Crystal record: ScZr3Ge2 (P-4m2)

ScZr3Ge2 was derived from ScZr3Sn2 (P-4m2) by replacing Sn by Ge.

The geometry is from r2SCAN (our DFT code, 500 eV cutoff) under symmetry constraints. Values from PBEsol (our DFT code) follow a separate relaxation.

Computing times, on virtual CPUs of a shared AMD EPYC server
Method | k-points | One run
r2SCAN (our DFT code) | 9×9×5 | 48 s on 1 CPU
PBEsol (our DFT code) | 9×9×5 | 36 s on 1 CPU
revTPSS (VASP) | 9×9×5 | not given
MS0 (VASP) | 9×9×5 | not given
HSE06 (our DFT code) | 7×7×4 | 2 min on 2 CPUs
HSE03 (our DFT code) | 7×7×4 | 1.8 min on 2 CPUs
One run is the wall time to compute the 6-atom cell from scratch, at fixed geometry with those k-points, plus any analysis of its bands, orbitals and charges, which differs between methods.

The plasma energy is the unscreened one, from the bands' slopes on the Fermi surface, which was sampled on a fine grid of its own, and not on the k-mesh. It is not the plasmon's energy, which is shifted by transitions between bands. Among metals that have been measured, Drude fits to optical data mostly come within 10% of such values for simple and noble metals. They are up to about 40% lower for transition metals and their compounds, and lower still for strongly correlated ones. The mean over directions is a root mean square, and can be far from the value in any one direction: here the values in the basal plane and along c differ by a factor of up to 1.6. The resistivity is only the part that phonons cause in a perfect, ordered crystal, by the Boltzmann equation with harmonic phonons and no thermal expansion. In tests, half of 74 compounds measured 1.1 to 2 times r2SCAN's value, or 1.2 to 2.1 times PBEsol's, in part from their defects. A quarter measured more, carbides often several times as much, and a few about a third less than was computed. With a mean free path under about 3 nm a real metal's resistivity begins to saturate. That is left out, and may be why PBEsol puts titanium's and vanadium's about 25% high. Vanadium's is 60% high in r2SCAN, which makes its coupling too strong. The mean over directions is the inverse of the mean conductivity, and is near a polycrystal's value.

data_ScZr3Ge2
_symmetry_space_group_name_H-M 'P-4m2'
_symmetry_Int_Tables_number 115
_cell_length_a 3.978
_cell_length_b 3.978
_cell_length_c 7.614
_cell_angle_alpha 90
_cell_angle_beta 90
_cell_angle_gamma 90
loop_
_atom_site_label
_atom_site_fract_x
_atom_site_fract_y
_atom_site_fract_z
Sc1 0 0 0
Zr1 0.5 0.5 0
Zr2 0 0.5 0.3579
Ge1 0.5 0 0.2738

Method | Formation energy (eV/atom) | Volume per atom (Å³) | Resistivity from phonons at 300 K (mean over directions), in μΩ cm | Drude plasma energy (mean over directions), in eV
r2SCAN | −0.725 | 20.09 | 59.9 | 3.32
PBEsol | −0.712 | 19.45 | 60.0 | 3.41

It has no band gap in r2SCAN, and the states at the Fermi level are mainly Zr d and Sc d. It has none in HSE06 or HSE03 either.

At 0 K, r2SCAN finds no imaginary vibration in a supercell of 108 atoms.